Magnetic moments of Er2CoC4 (Ibam)

The starting structure is that of Er2FeC4 (Ibam), with Fe replaced by Co.

VASP relaxed the atoms and the lattice in PBE, with PBE PAW potentials (C, Co, Er_3), a 520 eV cutoff, Gaussian smearing of 0.1 eV and 6×6×6 k-points along the computed cell's own vectors. The spins are collinear and spin–orbit coupling is left out, so no moment has an orbital part. An atom's moment is the part within a sphere round it, so the atoms' moments needn't add up to the cell's. In a test, a search of spin orders like the one below ended with antiparallel spins for three in four known antiferromagnets, and with parallel ones for seven in eight ferromagnets.

Computing times, on virtual CPUs of a shared server
Method | k-points | Work | Runs | Total CPU time
PBE (VASP) | 6×6×6 | 1 cell of 14 atoms, relaxed | 6 | 3.9 h
A total includes any relaxation, mostly from another method's geometry, and further runs for band edges, spin states, other properties or references, whose cells and meshes can differ.

The 4f electrons of Er are frozen in the core, as in Er³⁺, so no computed moment includes theirs. By Hund's rules the free ion has 9 μB, from spin and orbit together, and a crystal's field can lower that. The PBE formation energy is against the pure elements, each relaxed by the same method, and has no fitted corrections. In a test on known compounds, such values lay typically 0.05 eV per atom from measured enthalpies, and over 0.18 in one case of ten. It doesn't show whether the crystal is stable against other compounds.

The crystal is orthorhombic, Ibam (No. 72), with a = 7.426 Å, b = 9.486 Å, c = 5.011 Å. These and the sites are of the conventional cell, and the computed one has 14 atoms.

Element | Site | Position | Spin moment in PBE, without the 4f electrons of Er (μB)
C | 8j | 0.3304, 0.4210, 0 | 0.01
C | 8j | 0.1583, 0.3723, 0 | 0.00
Co | 4a | 0, 0, 1/4 | 0.36
Er | 8j | 0.3416, 0.1452, 0 | 0.02

Net spin moment of the 14-atom cell, without the 4f electrons of Er: PBE gives 0.88 μB
Formation energy: PBE gives −0.296 eV/atom
Volume: PBE gives 12.61 Å³ per atom

In PBE the state given has parallel spins, and no gap or one of under 0.1 eV. Its spins started with sizes of 2.5 μB on Co. The crystal was first relaxed from a start with parallel spins, and two other patterns of signs were then tried at that geometry. The first state is the one given. The nearest other had no atom with a moment of 0.1 μB or more, with a net moment of 0.00 μB for this cell, and lay 5 meV per atom of Co above it. So small a difference leaves the true order open. The relaxation kept the symmetry of the atoms and their starting spins. Any distortions of under 0.02 Å were then averaged out.